Relaxed structures: CoNi2Si6

One point defect at a time was put into CoNi2Si6: Si vacancy (next to 2 Co and 2 Ni); Ni vacancy; C interstitial. The perfect cell has 36 atoms. Its lattice was held, and the atoms relaxed.

A neutral Si vacancy (next to 2 Co and 2 Ni) in CoNi2Si6 (Immm), 36-atom cell, relaxed in PBEsol:
{"group": "Fmm2", "cell": {"a": 7.564, "b": 22.694, "c": 10.666}, "sites": [["Co", "8c", 0, 0.2499, 0.0013], ["Co", "8d", 0.2485, 0, 0.7493], ["Ni", "8c", 0, 0.0833, 0.9989], ["Ni", "8c", 0, 0.0843, 0.4992], ["Ni", "16e", 0.2487, 0.1667, 0.7511], ["Si", "4a", 0, 0, 0.3697], ["Si", "4a", 0, 0, 0.6237], ["Si", "4a", 0, 0, 0.8719], ["Si", "8b", 0.25, 0.25, 0.1246], ["Si", "8b", 0.25, 0.25, 0.3774], ["Si", "8c", 0, 0.1663, 0.1251], ["Si", "8c", 0, 0.1666, 0.6246], ["Si", "8c", 0, 0.1673, 0.8768], ["Si", "8c", 0, 0.1676, 0.376], ["Si", "16e", 0.2479, 0.0817, 0.125], ["Si", "16e", 0.25, 0.0817, 0.8743]]}

A neutral Ni vacancy in CoNi2Si6 (Immm), 36-atom cell, relaxed in PBEsol:
{"group": "Fmm2", "cell": {"a": 7.564, "b": 10.666, "c": 22.694}, "sites": [["Co", "4a", 0, 0, 0.5014], ["Co", "4a", 0, 0, 0.9959], ["Co", "8b", 0.25, 0.25, 0.2521], ["Ni", "4a", 0, 0, 0.165], ["Ni", "4a", 0, 0, 0.334], ["Ni", "4a", 0, 0, 0.6688], ["Ni", "8b", 0.25, 0.25, 0.0838], ["Ni", "8b", 0.25, 0.25, 0.415], ["Si", "8c", 0, 0.122, 0.9124], ["Si", "8c", 0, 0.1232, 0.7534], ["Si", "8c", 0, 0.1232, 0.0808], ["Si", "8c", 0, 0.1237, 0.5837], ["Si", "8c", 0, 0.1244, 0.418], ["Si", "8c", 0, 0.1261, 0.2502], ["Si", "16e", 0.2381, 0.1177, 0.8329], ["Si", "16e", 0.2494, 0.1243, 0.4996], ["Si", "16e", 0.2496, 0.1267, 0.1682]]}

A neutral C interstitial in CoNi2Si6 (Immm), 36-atom cell, relaxed in PBEsol:
37
Lattice="3.7822 -5.3331 0 3.7822 5.3331 0 -3.7822 0 11.3468" pbc="T T T"
Si 3.755 3.993 0.017
Si 3.759 -3.952 0.072
Ni 3.786 -0.076 1.723
Si 1.831 -1.351 1.847
Si 5.735 -1.425 1.832
Si 1.922 1.247 1.809
Si 5.644 1.316 1.844
Ni -0.03 -0.009 1.93
Si 3.814 -1.723 3.325
Ni 2.039 2.451 3.72
Ni 1.889 -2.688 3.789
Si 0.01 -1.354 3.837
Si 0.01 1.232 3.837
Si 3.958 1.171 3.782
C 4.473 -0.51 4.424
Si 1.925 4.067 5.596
Si 1.896 -1.272 5.714
Co -0.02 0.029 5.715
Si 1.828 1.396 5.747
Si 1.892 -3.919 5.786
Co 3.664 0.163 5.961
Si -0.007 -1.285 7.548
Si -0.016 1.388 7.558
Ni 1.806 2.81 7.581
Ni 1.885 -2.608 7.655
Si 3.71 -1.224 7.674
Si 3.721 1.472 7.701
Ni -0.005 0.021 9.414
Si -1.936 -1.263 9.492
Si 1.887 -1.299 9.51
Si -1.902 1.344 9.485
Si 1.845 1.402 9.467
Ni 3.729 0.081 9.566
Si 0.002 -1.39 11.244
Si 0.005 1.35 11.298
Co -1.883 2.635 11.324
Co 1.863 2.695 11.334
